Relaxed structures: Y3Ir2NiAl3

Films of Y3Ir2NiAl3 with (10-10) faces were cut to different thicknesses. Each has the bulk's composition, and bare surfaces. Indices refer to the conventional cell of the ordered crystal (P-62m). The in-plane lattice was held at the bulk's, and all atoms relaxed.

Y3Ir2NiAl3 (P-62m), relaxed in PBEsol:
{"group": "P-62m", "cell": {"a": 6.906, "c": 3.974}, "sites": [["Al", "3f", 0, 0.7635, 0], ["Ir", "2c", "1/3", "2/3", 0], ["Ni", "1b", 0, 0, 0.5], ["Y", "3g", 0, 0.4103, 0.5]]}

The (10-10) surface of Y3Ir2NiAl3 (P-62m), 6.0 Å film, relaxed in r2SCAN:
9
Lattice="6.9375 0 0 0 4.0189 0 0 0 17.905" pbc="T T F"
Y 4.99 0 6.574
Ir 6.865 2.009 7.104
Al 2.604 2.009 7.565
Y 0.595 0 8.952
Ni 3.515 0 8.952
Al 5.127 2.009 8.952
Al 2.604 2.009 10.34
Ir 6.865 2.009 10.801
Y 4.99 0 11.331

The (10-10) surface of Y3Ir2NiAl3 (P-62m), 6.0 Å film, relaxed in PBEsol:
9
Lattice="6.9074 0 0 0 3.972 0 0 0 17.905" pbc="T T F"
Y 4.975 0 6.587
Ir 6.841 1.986 7.104
Al 2.579 1.986 7.551
Y 0.587 0 8.952
Ni 3.504 0 8.952
Al 5.111 1.986 8.952
Al 2.579 1.986 10.354
Ir 6.841 1.986 10.801
Y 4.975 0 11.318

The (10-10) surface of Y3Ir2NiAl3 (P-62m), 12.0 Å film, relaxed in r2SCAN:
18
Lattice="6.9375 0 0 0 4.0189 0 0 0 23.8865" pbc="T T F"
Y 4.995 0 6.565
Ir 6.883 2.009 7.094
Al 2.605 2.009 7.579
Y 0.59 0 8.926
Ni 3.504 0 8.919
Al 5.104 2.009 8.91
Al 2.628 2.009 10.349
Ir 0.016 2.009 10.977
Y 4.893 0 11.369
Y 1.424 0 12.517
Ir 3.485 2.009 12.909
Al 6.097 2.009 13.538
Ni 0.036 0 14.968
Y 4.059 0 14.961
Al 1.635 2.009 14.977
Al 6.074 2.009 16.307
Ir 3.414 2.009 16.792
Y 1.527 0 17.321

The (10-10) surface of Y3Ir2NiAl3 (P-62m), 12.0 Å film, relaxed in PBEsol:
18
Lattice="6.9074 0 0 0 3.972 0 0 0 23.8865" pbc="T T F"
Y 4.988 0 6.59
Ir 6.86 1.986 7.112
Al 2.583 1.986 7.574
Y 0.584 0 8.947
Ni 3.491 0 8.922
Al 5.092 1.986 8.934
Al 2.61 1.986 10.364
Ir 0.009 1.986 10.98
Y 4.866 0 11.371
Y 1.412 0 12.516
Ir 3.463 1.986 12.906
Al 6.064 1.986 13.523
Y 4.038 0 14.94
Ni 0.038 0 14.964
Al 1.639 1.986 14.952
Al 6.037 1.986 16.312
Ir 3.406 1.986 16.774
Y 1.535 0 17.297

The (10-10) surface of Y3Ir2NiAl3 (P-62m), 17.9 Å film, relaxed in r2SCAN:
27
Lattice="6.9375 0 0 0 4.0189 0 0 0 29.8681" pbc="T T F"
Y 5.003 0 6.542
Ir 6.894 2.009 7.074
Al 2.626 2.009 7.557
Y 0.612 0 8.891
Ni 3.527 0 8.89
Al 5.12 2.009 8.892
Al 2.652 2.009 10.317
Ir 0.041 2.009 10.928
Y 4.909 0 11.364
Y 1.398 0 12.488
Ir 3.438 2.009 12.868
Al 6.076 2.009 13.528
Y 4.034 0 14.934
Ni 6.902 0 14.934
Al 1.598 2.009 14.934
Al 6.076 2.009 16.34
Ir 3.438 2.009 17
Y 1.398 0 17.38
Y 4.909 0 18.504
Ir 0.041 2.009 18.94
Al 2.652 2.009 19.551
Y 0.612 0 20.978
Ni 3.527 0 20.978
Al 5.12 2.009 20.976
Al 2.626 2.009 22.311
Ir 6.894 2.009 22.794
Y 5.003 0 23.326

The (10-10) surface of Y3Ir2NiAl3 (P-62m), 17.9 Å film, relaxed in PBEsol:
27
Lattice="6.9074 0 0 0 3.972 0 0 0 29.8681" pbc="T T F"
Y 4.99 0 6.58
Ir 6.865 1.986 7.105
Al 2.596 1.986 7.56
Y 0.6 0 8.927
Ni 3.504 0 8.91
Al 5.102 1.986 8.929
Al 2.631 1.986 10.347
Ir 0.028 1.986 10.949
Y 4.882 0 11.379
Y 1.4 0 12.497
Ir 3.432 1.986 12.889
Al 6.054 1.986 13.522
Y 4.031 0 14.934
Ni 6.886 0 14.934
Al 1.617 1.986 14.934
Al 6.054 1.986 16.346
Ir 3.432 1.986 16.979
Y 1.4 0 17.371
Y 4.882 0 18.489
Ir 0.028 1.986 18.919
Al 2.631 1.986 19.521
Y 0.6 0 20.941
Al 5.102 1.986 20.939
Ni 3.504 0 20.958
Al 2.596 1.986 22.308
Ir 6.865 1.986 22.763
Y 4.99 0 23.288
